Relaxed structures: NiGe

In NiGe, every Ni atom was replaced by Co or Pt. Each began in the structure of NiGe, and the atoms and the lattice relaxed within its symmetry.

NiGe (P63/mmc), unstable to distortion according to a learned potential, relaxed in r2SCAN (VASP):
{"group": "P6_3/mmc", "cell": {"a": 3.604, "c": 4.888}, "sites": [["Ge", "2c", "1/3", "2/3", 0.25], ["Ni", "2a", 0, 0, 0]]}

NiGe (P63/mmc), unstable to distortion according to a learned potential, relaxed in AM05 (VASP):
{"group": "P6_3/mmc", "cell": {"a": 3.587, "c": 4.861}, "sites": [["Ge", "2c", "1/3", "2/3", 0.25], ["Ni", "2a", 0, 0, 0]]}

NiGe (P63/mmc), unstable to distortion according to a learned potential, relaxed in MS2 (GPAW):
{"group": "P6_3/mmc", "cell": {"a": 3.59, "c": 4.846}, "sites": [["Ge", "2c", "1/3", "2/3", 0.25], ["Ni", "2a", 0, 0, 0]]}

NiGe (P63/mmc), unstable to distortion according to a learned potential, relaxed in HSE06 (VASP):
{"group": "P6_3/mmc", "cell": {"a": 3.587, "c": 4.917}, "sites": [["Ge", "2c", "1/3", "2/3", 0.25], ["Ni", "2a", 0, 0, 0]]}

CoGe (P63/mmc), unstable to distortion according to a learned potential, relaxed in r2SCAN (VASP):
{"group": "P6_3/mmc", "cell": {"a": 3.485, "c": 5.07}, "sites": [["Co", "2a", 0, 0, 0], ["Ge", "2c", "1/3", "2/3", 0.25]]}

CoGe (P63/mmc), unstable to distortion according to a learned potential, relaxed in MS2 (GPAW):
{"group": "P6_3/mmc", "cell": {"a": 3.485, "c": 5.033}, "sites": [["Co", "2a", 0, 0, 0], ["Ge", "2c", "1/3", "2/3", 0.25]]}

PtGe (P63/mmc), relaxed in r2SCAN (VASP):
{"group": "P6_3/mmc", "cell": {"a": 3.834, "c": 5.384}, "sites": [["Ge", "2c", "1/3", "2/3", 0.25], ["Pt", "2a", 0, 0, 0]]}

PtGe (P63/mmc), relaxed in AM05 (VASP):
{"group": "P6_3/mmc", "cell": {"a": 3.814, "c": 5.346}, "sites": [["Ge", "2c", "1/3", "2/3", 0.25], ["Pt", "2a", 0, 0, 0]]}

PtGe (P63/mmc), relaxed in MS2 (GPAW):
{"group": "P6_3/mmc", "cell": {"a": 3.812, "c": 5.343}, "sites": [["Ge", "2c", "1/3", "2/3", 0.25], ["Pt", "2a", 0, 0, 0]]}

PtGe (P63/mmc), relaxed in HSE06 (VASP):
{"group": "P6_3/mmc", "cell": {"a": 3.831, "c": 5.36}, "sites": [["Ge", "2c", "1/3", "2/3", 0.25], ["Pt", "2a", 0, 0, 0]]}

PtGe (P63/mmc), held on the lattice of NiGe, relaxed in r2SCAN (VASP):
{"group": "P6_3/mmc", "cell": {"a": 3.603, "c": 4.89}, "sites": [["Ge", "2c", "1/3", "2/3", 0.25], ["Pt", "2a", 0, 0, 0]]}

PtGe (P63/mmc), held on the lattice of NiGe, relaxed in PBEsol (GPAW):
{"group": "P6_3/mmc", "cell": {"a": 3.596, "c": 4.867}, "sites": [["Ge", "2c", "1/3", "2/3", 0.25], ["Pt", "2a", 0, 0, 0]]}

PtGe (P63/mmc), held on the lattice of NiGe, relaxed in MS2 (GPAW):
{"group": "P6_3/mmc", "cell": {"a": 3.59, "c": 4.846}, "sites": [["Ge", "2c", "1/3", "2/3", 0.25], ["Pt", "2a", 0, 0, 0]]}
